Computed properties of HfZr4C4As (I4/mmm)

HfZr4C4As was built from HfZr4C4N (I4/mmm; itself made from ZrC by substitution) by replacing N by As.

VASP relaxed the cell in r2SCAN, with PBE PAW potentials (C, As, Zr_sv, Hf_pv), a 520 eV cutoff, Gaussian smearing of 0.1 eV. A copy was also relaxed with PBEsol (VASP) and the machine-learned potential SevenNet-l3i5.

Computing times, on virtual CPUs of a shared Intel Xeon server
Method | k-points | One run
r2SCAN (VASP) | 9×9×9 | 4.4 min on 2 CPUs
PBEsol (VASP) | 9×9×9 | 4.6 min on 1 CPU
SCAN (VASP) | 9×9×9 | 6.8 min on 2 CPUs
HSE06 (VASP) | 10×10×10 | 2.4 h on 16 CPUs
SevenNet-l3i5 | n/a | under 1 s on 1 CPU
One run is the wall time to compute the 10-atom cell from scratch, at fixed geometry with those k-points, plus any analysis of its bands, orbitals and charges, which differs between methods. HSE06 (VASP) takes its exact exchange from every second k-point along each axis.

A machine-learned potential finds that this structure, once disturbed, distorts and gains at least 33 meV per atom. The formation energy's elemental references include diamond-cubic C. The density of states is a broadened average over interpolated bands, and can be 20% or more from the value at the Fermi level itself.

The crystal is tetragonal (I4/mmm). Its primitive cell in fractional coordinates:
a, b, c = 3.464, 3.464, 12.308 Å; α, β, γ = 98.09°, 81.91°, 90°
C 0.7022 0.2978 0.5956
C 0.1029 0.8971 0.7941
C 0.8971 0.1029 0.2059
C 0.2978 0.7022 0.4044
As 0.5 0.5 0
Zr 0.7979 0.2021 0.4042
Zr 0.2021 0.7979 0.5958
Zr 0.6102 0.3898 0.7796
Zr 0.3898 0.6102 0.2204
Hf 0 0 0

Property | Method and value
Formation energy (eV/atom) | r2SCAN gives −0.922, PBEsol gives −0.779, SevenNet-l3i5 gives −0.741
Volume per atom (Å³) | r2SCAN gives 14.48, PBEsol gives 14.11, SevenNet-l3i5 gives 14.45
Bulk modulus (GPa) | SevenNet-l3i5 gives 192
Density of states at E_F (states/eV per atom) | r2SCAN gives 0.18, PBEsol gives 0.21

It has no band gap in r2SCAN. It has none in HSE06 either.

At 0 K, SevenNet-l3i5 finds it unstable, with imaginary vibration at the zone centre (down to 66i cm⁻¹).